Relaxed structures: Sc6WO12

In Sc6WO12, a fraction x of the Sc atoms was replaced by Y. Every composition used one cell of 19 atoms with 6 of these sites, and the atoms and the lattice relaxed.

Sc6WO12 (R-3), relaxed in vdW-DF2 (VASP):
{"group": "R-3", "cell": {"a": 9.456, "c": 8.905}, "sites": [["O", "18f", 0.0202, 0.8369, 0.8791], ["O", "18f", 0.0227, 0.8071, 0.3935], ["Sc", "18f", 0.0311, 0.7838, 0.6396], ["W", "3a", 0, 0, 0]]}

Sc6WO12 (R-3), relaxed in r2SCAN+rVV10 (our DFT code):
{"group": "R-3", "cell": {"a": 9.216, "c": 8.708}, "sites": [["O", "18f", 0.0245, 0.8076, 0.3944], ["O", "18f", 0.0257, 0.84, 0.8796], ["Sc", "18f", 0.0336, 0.7832, 0.6391], ["W", "3a", 0, 0, 0]]}

YSc5WO12 (P1), relaxed in PBEsol (our DFT code):
19
Lattice="4.5775 2.6748 2.8697 -4.6416 2.6946 2.9535 -0.0149 -5.4341 2.971" pbc="T T T"
Y -1.432 1.772 3.113
Sc -0.859 -2.025 3.192
Sc 2.106 0.217 3.202
O 1.11 -1.62 3.474
O -1.934 -0.294 3.511
O 0.814 1.773 3.483
O -1.084 -4.095 3.882
O 3.898 1.225 3.961
O -3.163 2.916 4.099
O 2.993 -2.986 4.743
O 0.955 4.066 4.829
O -3.976 -1.297 4.853
O -0.746 -1.719 5.32
O 1.823 0.14 5.296
O -1.17 1.533 5.369
Sc 1.34 -1.816 5.631
Sc -2.175 -0.281 5.621
Sc 0.806 1.917 5.588
W -0.095 -0.074 8.774

YSc5WO12 (P1), relaxed in r2SCAN+rVV10 (our DFT code):
19
Lattice="4.5934 2.6813 2.8786 -4.651 2.6961 2.9566 -0.016 -5.4399 2.975" pbc="T T T"
Y -1.428 1.769 3.117
Sc -0.856 -2.029 3.187
Sc 2.113 0.224 3.201
O 1.112 -1.62 3.477
O -1.941 -0.296 3.517
O 0.823 1.779 3.493
O -1.085 -4.108 3.886
O 3.924 1.226 3.965
O -3.17 2.927 4.095
O 3.007 -2.993 4.761
O 0.961 4.082 4.838
O -3.996 -1.296 4.863
O -0.747 -1.72 5.329
O 1.834 0.142 5.307
O -1.168 1.534 5.382
Sc 1.342 -1.81 5.647
Sc -2.178 -0.287 5.638
Sc 0.807 1.924 5.609
W -0.091 -0.072 8.789

Y4Sc2WO12 (P1), relaxed in PBEsol (our DFT code):
19
Lattice="4.7538 2.7513 3.0377 -4.8113 2.8126 3.0729 0.0243 -5.4871 2.9849" pbc="T T T"
W 0.001 0.007 0.051
Y 2.265 0.381 3.216
Sc -0.874 -1.95 3.312
Sc -1.33 1.784 3.301
O 1.108 -1.553 3.591
O -1.884 -0.16 3.582
O 0.673 1.81 3.615
O -3.158 3.084 4.046
O -0.987 -4.227 4.062
O 4.258 1.242 4.15
O 3.124 -3.054 5.044
O -4.236 -1.215 4.975
O 0.899 4.302 5.027
O -0.851 -1.871 5.41
O -1.26 1.639 5.422
O 2.067 0.322 5.487
Y 1.387 -1.708 5.831
Y -2.31 -0.309 5.874
Y 0.809 2.168 5.862

Y4Sc2WO12 (P1), relaxed in r2SCAN (our DFT code):
19
Lattice="4.7778 2.7681 3.049 -4.8378 2.8296 3.0881 0.0232 -5.5209 2.9982" pbc="T T T"
W 0.004 0.009 0.053
Y 2.27 0.383 3.226
Sc -0.878 -1.953 3.32
Sc -1.335 1.79 3.309
O 1.11 -1.566 3.608
O -1.893 -0.157 3.594
O 0.675 1.822 3.629
O -0.988 -4.264 4.075
O -3.188 3.101 4.063
O 4.284 1.255 4.158
O -4.262 -1.231 5.004
O 3.149 -3.068 5.068
O 0.897 4.331 5.055
O -0.867 -1.888 5.433
O -1.268 1.654 5.445
O 2.078 0.321 5.512
Y 1.393 -1.715 5.864
Y -2.32 -0.31 5.906
Y 0.807 2.18 5.895

Y4Sc2WO12 (P1), relaxed in vdW-DF2 (VASP):
19
Lattice="4.8895 2.8271 3.1107 -4.9521 2.8962 3.1465 0.0286 -5.6414 3.0539" pbc="T T T"
W 0.006 0.007 0.052
Y 2.319 0.38 3.282
Sc -0.905 -1.964 3.378
Sc -1.338 1.83 3.363
O 1.126 -1.602 3.669
O -1.938 -0.141 3.652
O 0.702 1.855 3.691
O -3.264 3.157 4.149
O -0.994 -4.349 4.159
O 4.368 1.283 4.247
O -4.332 -1.267 5.089
O 0.894 4.405 5.147
O 3.214 -3.121 5.165
O -0.889 -1.911 5.543
O 2.126 0.318 5.628
O -1.284 1.692 5.561
Y 1.419 -1.746 5.98
Y -2.366 -0.305 6.03
Y 0.828 2.216 6.014

Y4Sc2WO12 (P1), relaxed in r2SCAN+rVV10 (our DFT code):
19
Lattice="4.7631 2.7635 3.0389 -4.8193 2.818 3.0782 0.0191 -5.5079 2.9912" pbc="T T T"
W 0.004 0.01 0.055
Y 2.262 0.381 3.218
Sc -0.873 -1.96 3.307
Sc -1.34 1.785 3.293
O 1.106 -1.561 3.595
O -1.885 -0.162 3.579
O 0.672 1.817 3.616
O -0.998 -4.257 4.071
O 4.275 1.25 4.148
O -3.171 3.095 4.051
O -4.262 -1.219 4.997
O 0.912 4.325 5.041
O 3.139 -3.066 5.05
O -0.862 -1.885 5.417
O -1.262 1.643 5.43
O 2.067 0.319 5.499
Y 1.388 -1.714 5.847
Y -2.31 -0.312 5.885
Y 0.804 2.175 5.876

Y4Sc2WO12 (P1), relaxed in HISS (our DFT code):
19
Lattice="4.7637 2.7576 3.0355 -4.8235 2.822 3.0715 0.0258 -5.5029 2.9835" pbc="T T T"
W 0.005 0.008 0.051
Y 2.26 0.379 3.207
Sc -0.872 -1.938 3.295
Sc -1.325 1.783 3.285
O 1.109 -1.567 3.593
O -1.894 -0.153 3.578
O 0.68 1.821 3.614
O -3.191 3.093 4.037
O -0.977 -4.262 4.051
O 4.273 1.257 4.136
O -4.249 -1.236 4.985
O 0.885 4.319 5.037
O 3.151 -3.058 5.052
O -0.865 -1.883 5.403
O -1.263 1.654 5.415
O 2.08 0.317 5.488
Y 1.389 -1.708 5.84
Y -2.305 -0.305 5.88
Y 0.804 2.168 5.869

Y5ScWO12 (P1), relaxed in PBEsol (our DFT code):
19
Lattice="4.7272 2.7795 3.02 -4.8312 2.8535 3.1173 0.0121 -5.6063 3.0442" pbc="T T T"
Y 2.26 0.358 3.239
Y -0.849 -2.079 3.303
Y -1.487 1.815 3.279
O 1.235 -1.605 3.663
O -2.119 -0.238 3.659
O 0.739 1.867 3.718
O -1.067 -4.299 4.043
O -3.225 3.196 4.127
O 4.144 1.375 4.158
O 3.136 -3.172 5.046
O -4.302 -1.266 5.023
O 0.934 4.334 5.145
O -0.796 -1.835 5.528
O 1.852 0.287 5.519
O -1.191 1.65 5.545
Sc 0.802 1.985 5.816
Y 1.418 -1.804 5.934
Y -2.318 -0.324 5.917
W -0.085 0.022 9.152

Y5ScWO12 (P1), relaxed in r2SCAN (our DFT code):
19
Lattice="4.7556 2.7972 3.0345 -4.858 2.87 3.1304 0.0118 -5.6426 3.0599" pbc="T T T"
Y 2.267 0.357 3.249
Y -0.849 -2.095 3.31
Y -1.489 1.821 3.288
O 1.24 -1.618 3.678
O -2.135 -0.237 3.673
O 0.751 1.881 3.74
O -1.069 -4.333 4.06
O -3.254 3.212 4.143
O 4.171 1.392 4.17
O 3.166 -3.188 5.073
O -4.331 -1.28 5.055
O 0.934 4.377 5.169
O -0.804 -1.852 5.552
O 1.864 0.284 5.55
O -1.192 1.662 5.572
Y -2.324 -0.327 5.948
Sc 0.807 1.985 5.854
Y 1.423 -1.814 5.968
W -0.084 0.018 9.194

Y5ScWO12 (P1), relaxed in r2SCAN+rVV10 (our DFT code):
19
Lattice="4.7478 2.7898 3.0278 -4.8437 2.8553 3.1201 0.0087 -5.622 3.0528" pbc="T T T"
Y 2.264 0.36 3.243
Y -0.847 -2.093 3.299
Y -1.484 1.812 3.28
O 1.236 -1.608 3.668
O -2.126 -0.24 3.663
O 0.748 1.874 3.729
O -1.072 -4.324 4.054
O -3.241 3.203 4.129
O 4.173 1.377 4.157
O -4.327 -1.272 5.039
O 3.158 -3.179 5.061
O 0.945 4.354 5.155
O -0.799 -1.846 5.537
O 1.86 0.287 5.538
O -1.187 1.652 5.559
Sc 0.805 1.992 5.841
Y -2.318 -0.33 5.932
Y 1.42 -1.806 5.952
W -0.08 0.017 9.17

Y6WO12 (R-3), relaxed in vdW-DF2 (VASP):
{"group": "R-3", "cell": {"a": 9.98, "c": 9.502}, "sites": [["O", "18f", 0.0303, 0.8079, 0.3992], ["O", "18f", 0.0348, 0.853, 0.8871], ["W", "3a", 0, 0, 0], ["Y", "18f", 0.0404, 0.7878, 0.6446]]}

Y6WO12 (R-3), relaxed in r2SCAN+rVV10 (our DFT code):
{"group": "R-3", "cell": {"a": 9.735, "c": 9.297}, "sites": [["O", "18f", 0.032, 0.8087, 0.4001], ["O", "18f", 0.0385, 0.8553, 0.8877], ["W", "3a", 0, 0, 0], ["Y", "18f", 0.0423, 0.7874, 0.644]]}

Y6WO12 (R-3), relaxed in HISS (our DFT code):
{"group": "R-3", "cell": {"a": 9.725, "c": 9.284}, "sites": [["O", "18f", 0.0316, 0.8077, 0.4006], ["O", "18f", 0.0371, 0.8558, 0.8884], ["W", "3a", 0, 0, 0], ["Y", "18f", 0.0417, 0.7878, 0.6444]]}
